Computed properties of Ga2SnGeSb2Te8 (Pm)

This crystal was built from ScSnSbTe4 (R3m; itself made from SnSb2Te4 by substitution) by replacing 50% of the Sn by Ge in an ordered pattern, then replacing Sc by Ga.

VASP relaxed the cell in r2SCAN+rVV10, with PBE PAW potentials (Ga_d, Ge_d, Sn_d, Sb, Te), a 500 eV cutoff, Gaussian smearing of 0.1 eV. That geometry also served for vdW-DF2 (VASP). A copy was also relaxed with rev-vdW-DF2 (VASP).

Computing times, on virtual CPUs of a shared Intel Xeon server
Method | k-points | One run
r2SCAN+rVV10 (VASP) | 8×5×2 | 3.4 min on 16 CPUs
rev-vdW-DF2 (VASP) | 8×5×2 | 3.2 min on 12 CPUs
vdW-DF2 (VASP) | 8×5×2 | 7.6 min on 2 CPUs
HSE06 (VASP) | 4×3×1 | 6.8 min on 16 CPUs
One run is the wall time to compute the 14-atom cell from scratch, at fixed geometry with those k-points, plus any analysis of its bands, orbitals and charges, which differs between methods.

vdW-DF2 is the second nonlocal van der Waals functional, made for molecules. The density of states is a broadened average over interpolated bands, and can be 20% or more from the value at the Fermi level itself.

The crystal is monoclinic, Pm (No. 6), with a = 7.422 Å, b = 4.144 Å, c = 14.030 Å, β = 102.9°. Its sites are Ga 1a (0.385, 0, 0.2792), 1b (0.893, 1/2, 0.2841); Ge 1a (0.009, 0, 0.0078); Sn 1b (0.515, 1/2, 0.0078); Sb 1a (0.569, 0, 0.7287), 1b (0.064, 1/2, 0.7213); Te 1b (0.608, 1/2, 0.3745), 1a (0.114, 0, 0.3801), 1b (0.360, 1/2, 0.6004), 1a (0.851, 0, 0.5964), 1b (0.820, 1/2, 0.8765), 1a (0.304, 0, 0.8711), 1b (0.240, 1/2, 0.1343), 1a (0.766, 0, 0.1378).

Property | r2SCAN+rVV10 | rev-vdW-DF2 | vdW-DF2
Formation energy (eV/atom) | −0.162 | −0.157 | n/a
Volume per atom (Å³) | 30.05 | 29.95 | n/a
Density of states within 0.4 eV of E_F (states/eV per atom) | 0.26 | 0.33 | 0.31

It has no band gap in r2SCAN+rVV10.